Relaxed structures: InGa3Se4

In InGa3Se4, every Se atom was replaced by S or Te. Each began in the structure of InGa3Se4, and the atoms and the lattice relaxed within its symmetry.

InGa3Se4 (P3m1), relaxed in r2SCAN+D3(BJ) (VASP):
{"group": "P3m1", "cell": {"a": 3.816, "c": 16.251}, "sites": [["Ga", "1a", 0, 0, 0.5855], ["Ga", "1b", "1/3", "2/3", 0.0734], ["Ga", "1b", "1/3", "2/3", 0.9237], ["In", "1a", 0, 0, 0.425], ["Se", "1a", 0, 0, 0.1426], ["Se", "1a", 0, 0, 0.8542], ["Se", "1c", "2/3", "1/3", 0.3402], ["Se", "1c", "2/3", "1/3", 0.6553]]}

InGa3S4 (P3m1), relaxed in r2SCAN+D3(BJ) (VASP):
{"group": "P3m1", "cell": {"a": 3.644, "c": 15.692}, "sites": [["Ga", "1a", 0, 0, 0.5889], ["Ga", "1b", "1/3", "2/3", 0.0762], ["Ga", "1b", "1/3", "2/3", 0.9209], ["In", "1a", 0, 0, 0.4224], ["S", "1a", 0, 0, 0.1421], ["S", "1a", 0, 0, 0.8546], ["S", "1c", "2/3", "1/3", 0.3396], ["S", "1c", "2/3", "1/3", 0.6552]]}

InGa3S4 (P3m1), relaxed in rev-vdW-DF2 (VASP):
{"group": "P3m1", "cell": {"a": 3.67, "c": 15.658}, "sites": [["Ga", "1a", 0, 0, 0.5893], ["Ga", "1b", "1/3", "2/3", 0.0773], ["Ga", "1b", "1/3", "2/3", 0.9205], ["In", "1a", 0, 0, 0.4213], ["S", "1a", 0, 0, 0.1447], ["S", "1a", 0, 0, 0.8527], ["S", "1c", "2/3", "1/3", 0.3371], ["S", "1c", "2/3", "1/3", 0.6572]]}

InGa3Te4 (P3m1), relaxed in rev-vdW-DF2 (VASP):
{"group": "P3m1", "cell": {"a": 4.166, "c": 17.0}, "sites": [["Ga", "1a", 0, 0, 0.5819], ["Ga", "1b", "1/3", "2/3", 0.071], ["Ga", "1b", "1/3", "2/3", 0.9266], ["In", "1a", 0, 0, 0.4274], ["Te", "1a", 0, 0, 0.1445], ["Te", "1a", 0, 0, 0.853], ["Te", "1c", "2/3", "1/3", 0.3393], ["Te", "1c", "2/3", "1/3", 0.6562]]}

InGa3S4 (P3m1), held on the lattice of InGa3Se4, relaxed in rev-vdW-DF2 (VASP):
{"group": "P3m1", "cell": {"a": 3.854, "c": 16.205}, "sites": [["Ga", "1a", 0, 0, 0.5868], ["Ga", "1b", "1/3", "2/3", 0.0752], ["Ga", "1b", "1/3", "2/3", 0.9223], ["In", "1a", 0, 0, 0.4228], ["S", "1a", 0, 0, 0.1358], ["S", "1a", 0, 0, 0.8615], ["S", "1c", "2/3", "1/3", 0.3476], ["S", "1c", "2/3", "1/3", 0.6481]]}
